Computed properties of InTaO3 (R32)

This crystal was built from InVO3 (R32; itself made from In2O3 by substitution) by replacing V by Ta.

Method
PBE: plane-wave DFT (our DFT code), gave the structure
HSEsol: hybrid DFT (our DFT code), at the PBE geometry
CHGNet 0.3.0: machine-learned potential, relaxed for itself

Computing times, on virtual CPUs of a shared Intel Xeon (Granite Rapids) server
Method | k-points | One run
PBE (our DFT code) | 8×8×8 | 2.3 min on 1 CPU
r2SCAN (our DFT code) | 8×8×8 | 2 min on 1 CPU
HSEsol (our DFT code) | 4×4×4 | 2.8 min on 2 CPUs
CHGNet 0.3.0 | n/a | under 1 s on 1 CPU
One run is the wall time to compute the 10-atom cell from scratch, at fixed geometry with those k-points, plus any analysis of its bands, orbitals and charges, which differs between methods.

An atom moved by 0.8 Å as the cell relaxed, so its bonds may not be those that it was built with. A machine-learned potential finds that this structure, once disturbed, distorts and gains at least 14 meV per atom.

Structure
The crystal is trigonal (R32). Its primitive cell in JSON:
{"lattice_angstrom": [[0.0, -3.4828, 4.8436], [3.0162, 1.7414, 4.8436], [-3.0162, 1.7414, 4.8436]], "species": ["O", "O", "O", "O", "O", "O", "Ta", "Ta", "In", "In"], "fractional": [[0.9668, 0.5, 0.0332], [0.5, 0.0332, 0.9668], [0.0332, 0.9668, 0.5], [0.7632, 0.0, 0.2368], [0.2368, 0.7632, 0.0], [0.0, 0.2368, 0.7632], [0.1026, 0.1026, 0.1026], [0.8974, 0.8974, 0.8974], [0.3879, 0.3879, 0.3879], [0.6121, 0.6121, 0.6121]]}

Properties
Property | Method and value
Band gap (eV) | HSEsol gives 0.25
Formation energy (eV/atom) | PBE gives −2.055
Volume per atom (Å³) | PBE gives 15.26, CHGNet 0.3.0 gives 15.18
Bulk modulus (GPa) | PBE gives 109
Shear modulus (GPa) | PBE gives 23

Local-orbital PBE in the program SIESTA disagrees on the band gap, giving 0.00 eV.

Stability
At 0 K, PBE finds it unstable, with imaginary vibration at the zone centre (down to 51i cm⁻¹).